Relaxed structures: CePd2Ge2

One point defect at a time was put into CePd2Ge2: Ge vacancy; Ce vacancy. The perfect cell has 25 atoms. Its lattice was held, and the atoms relaxed.

A neutral Ge vacancy in CePd2Ge2 (I4/mmm), 25-atom cell, spin-polarized, relaxed in PBEsol (VASP):
{"group": "I4", "cell": {"a": 9.478, "c": 10.146}, "sites": [["Ce", "2a", 0, 0, 0.6014], ["Ce", "8c", 0.0994, 0.2987, 0.0989], ["Ge", "2a", 0, 0, 0.2029], ["Ge", "8c", 0.1005, 0.2972, 0.722], ["Ge", "8c", 0.1035, 0.2997, 0.4786], ["Pd", "4b", 0, 0.5, 0.3485], ["Pd", "8c", 0.0937, 0.8101, 0.8591], ["Pd", "8c", 0.0959, 0.8024, 0.3461]]}

A neutral Ce vacancy in CePd2Ge2 (I4/mmm), 25-atom cell, spin-polarized, relaxed in PBEsol (VASP):
{"group": "I4/m", "cell": {"a": 9.478, "c": 10.146}, "sites": [["Ce", "8h", 0.1016, 0.3005, 0.5], ["Ge", "4e", 0, 0, 0.3793], ["Ge", "16i", 0.0992, 0.2977, 0.1211], ["Pd", "4d", 0, 0.5, 0.25], ["Pd", "16i", 0.1015, 0.7975, 0.2508]]}

A neutral Ce vacancy in CePd2Ge2 (I4/mmm), 25-atom cell, spin-polarized, relaxed in r2SCAN (our DFT code) (doubtful):
{"group": "I4/m", "cell": {"a": 9.667, "c": 10.107}, "sites": [["Ce", "8h", 0.1027, 0.3003, 0.5], ["Ge", "4e", 0, 0, 0.3774], ["Ge", "16i", 0.1002, 0.2987, 0.1236], ["Pd", "4d", 0, 0.5, 0.25], ["Pd", "16i", 0.1006, 0.7985, 0.2497]]}
